Relaxed structures: CaMg14Zr

One point defect at a time was put into CaMg14Zr: Ca-on-Mg antisite (next to 2 Ca and 10 Mg); Zr-on-Mg antisite (next to 10 Mg and 2 Zr); Mg vacancy (next to 1 Ca, 10 Mg and 1 Zr). The perfect cell has 32 atoms. Its lattice was held, and the atoms relaxed.

CaMg14Zr (P-6m2), relaxed in r2SCAN (VASP):
{"group": "P-6m2", "cell": {"a": 6.502, "c": 10.268}, "sites": [["Ca", "1a", 0, 0, 0], ["Mg", "2h", "1/3", "2/3", 0.249], ["Mg", "3j", 0.5038, 0.0075, 0], ["Mg", "3k", 0.5012, 0.0024, 0.5], ["Mg", "6n", 0.3346, 0.1673, 0.2591], ["Zr", "1b", 0, 0, 0.5]]}

A neutral Ca-on-Mg antisite (next to 2 Ca and 10 Mg) in CaMg14Zr (P-6m2), 32-atom cell, relaxed in r2SCAN (VASP):
{"group": "Amm2", "cell": {"a": 20.536, "b": 6.502, "c": 11.261}, "sites": [["Ca", "2a", 0, 0, 0.4951], ["Ca", "2a", 0, 0, 0.9939], ["Ca", "2b", 0.5, 0, 0.0001], ["Mg", "2b", 0.5, 0, 0.4965], ["Mg", "4c", 0.1286, 0, 0.1673], ["Mg", "4c", 0.1304, 0, 0.6693], ["Mg", "4c", 0.2528, 0, 0.4998], ["Mg", "4c", 0.3722, 0, 0.1681], ["Mg", "4c", 0.3767, 0, 0.6678], ["Mg", "4d", 0, 0.2499, 0.7485], ["Mg", "4e", 0.5, 0.2438, 0.2523], ["Mg", "8f", 0.1338, 0.248, 0.9151], ["Mg", "8f", 0.253, 0.2462, 0.2511], ["Mg", "8f", 0.3718, 0.2492, 0.4168], ["Zr", "4c", 0.2524, 0, 0.0015]]}

A neutral Ca-on-Mg antisite (next to 2 Ca and 10 Mg) in CaMg14Zr (P-6m2), 32-atom cell, relaxed in PBEsol (VASP):
{"group": "Amm2", "cell": {"a": 20.485, "b": 6.486, "c": 11.234}, "sites": [["Ca", "2a", 0, 0, 0.007], ["Ca", "2a", 0, 0, 0.5059], ["Ca", "2b", 0.5, 0, 0.9994], ["Mg", "2b", 0.5, 0, 0.5032], ["Mg", "4c", 0.129, 0, 0.8338], ["Mg", "4c", 0.1297, 0, 0.3312], ["Mg", "4c", 0.2527, 0, 0.4996], ["Mg", "4c", 0.3719, 0, 0.8327], ["Mg", "4c", 0.377, 0, 0.3318], ["Mg", "4d", 0, 0.2495, 0.7526], ["Mg", "4e", 0.5, 0.2436, 0.7473], ["Mg", "8f", 0.1337, 0.2476, 0.0842], ["Mg", "8f", 0.2528, 0.2472, 0.7491], ["Mg", "8f", 0.3715, 0.2494, 0.0823], ["Zr", "4c", 0.2522, 0, 0.9985]]}

A neutral Zr-on-Mg antisite (next to 10 Mg and 2 Zr) in CaMg14Zr (P-6m2), 32-atom cell, relaxed in r2SCAN (VASP):
{"group": "Amm2", "cell": {"a": 20.536, "b": 6.502, "c": 11.261}, "sites": [["Ca", "4c", 0.2505, 0, 0.0013], ["Mg", "2a", 0, 0, 0.4984], ["Mg", "4c", 0.1205, 0, 0.1675], ["Mg", "4c", 0.1247, 0, 0.6669], ["Mg", "4c", 0.2475, 0, 0.4963], ["Mg", "4c", 0.3736, 0, 0.6635], ["Mg", "4c", 0.3807, 0, 0.1702], ["Mg", "4d", 0, 0.2479, 0.2509], ["Mg", "4e", 0.5, 0.2473, 0.7496], ["Mg", "8f", 0.1202, 0.25, 0.9165], ["Mg", "8f", 0.2493, 0.2449, 0.2524], ["Mg", "8f", 0.3786, 0.2418, 0.4166], ["Zr", "2a", 0, 0, 0.0004], ["Zr", "2b", 0.5, 0, 0.4977], ["Zr", "2b", 0.5, 0, 0.9958]]}

A neutral Zr-on-Mg antisite (next to 10 Mg and 2 Zr) in CaMg14Zr (P-6m2), 32-atom cell, relaxed in PBEsol (VASP):
{"group": "Amm2", "cell": {"a": 20.485, "b": 6.486, "c": 11.234}, "sites": [["Ca", "4c", 0.2494, 0, 0.9992], ["Mg", "2b", 0.5, 0, 0.5009], ["Mg", "4c", 0.1195, 0, 0.8307], ["Mg", "4c", 0.1259, 0, 0.3374], ["Mg", "4c", 0.2523, 0, 0.5041], ["Mg", "4c", 0.3748, 0, 0.3331], ["Mg", "4c", 0.3795, 0, 0.8335], ["Mg", "4d", 0, 0.2469, 0.2498], ["Mg", "4e", 0.5, 0.2486, 0.7494], ["Mg", "8f", 0.1208, 0.2434, 0.5827], ["Mg", "8f", 0.2504, 0.245, 0.748], ["Mg", "8f", 0.38, 0.2487, 0.0831], ["Zr", "2a", 0, 0, 0.002], ["Zr", "2a", 0, 0, 0.5012], ["Zr", "2b", 0.5, 0, 0.9996]]}

A neutral Mg vacancy (next to 1 Ca, 10 Mg and 1 Zr) in CaMg14Zr (P-6m2), 32-atom cell, relaxed in r2SCAN (VASP):
31
Lattice="6.5017 0 0 -3.2509 5.6307 0 0 0 20.5364" pbc="T T T"
Ca 5.518 0.568 1.674
Mg 2.038 0.796 2.607
Mg 3.58 3.468 2.607
Mg 0.198 3.64 2.6
Mg -1.336 2.568 5.026
Zr -2.883 5.418 5.01
Mg 0.359 5.504 5.026
Mg 1.924 2.643 5.068
Mg 1.864 0.812 7.538
Mg 5.125 0.795 7.476
Mg 3.479 3.611 7.538
Mg 0.193 3.642 7.611
Mg -1.544 2.73 10.186
Mg 1.772 2.731 10.221
Ca -3.136 5.564 10.216
Mg 0.114 5.602 10.186
Mg 4.797 0.984 12.844
Mg -0.059 3.788 12.81
Mg 1.561 0.989 12.919
Mg 3.175 3.784 12.919
Mg 3.104 0.126 15.395
Zr 6.33 0.099 15.365
Mg 1.495 2.89 15.389
Mg 4.693 2.88 15.395
Mg -0.205 3.872 17.843
Mg 1.348 1.046 17.909
Mg 3.019 3.941 17.909
Mg 4.729 1.024 17.973
Mg 2.872 0.106 20.351
Mg 4.595 3.09 20.351
Mg 1.419 2.934 20.493

A neutral Mg vacancy (next to 1 Ca, 10 Mg and 1 Zr) in CaMg14Zr (P-6m2), 32-atom cell, relaxed in PBEsol (VASP):
31
Lattice="6.4858 0 0 -3.2429 5.6169 0 0 0 20.485" pbc="T T T"
Ca 5.426 0.612 1.797
Mg 1.985 0.802 2.594
Mg 3.541 3.497 2.594
Mg 0.174 3.644 2.571
Mg -1.336 2.566 5.003
Mg 1.904 2.645 5.049
Zr -2.884 5.41 5.002
Mg 0.352 5.491 5.003
Mg 1.847 0.808 7.51
Mg 5.116 0.791 7.454
Mg 3.467 3.614 7.51
Mg 0.187 3.636 7.594
Mg -1.544 2.725 10.159
Mg 1.764 2.726 10.193
Ca -3.131 5.552 10.185
Mg 0.111 5.592 10.159
Mg 4.805 0.97 12.82
Mg -0.051 3.774 12.764
Mg 1.557 0.975 12.886
Mg 3.177 3.781 12.886
Zr 6.331 0.089 15.327
Mg 1.5 2.878 15.343
Mg 3.112 0.11 15.351
Mg 4.704 2.867 15.351
Mg -0.186 3.852 17.806
Mg 1.361 1.031 17.854
Mg 4.745 1.005 17.916
Mg 3.031 3.923 17.854
Mg 2.895 0.101 20.303
Mg 4.603 3.059 20.303
Mg 1.428 2.92 20.442
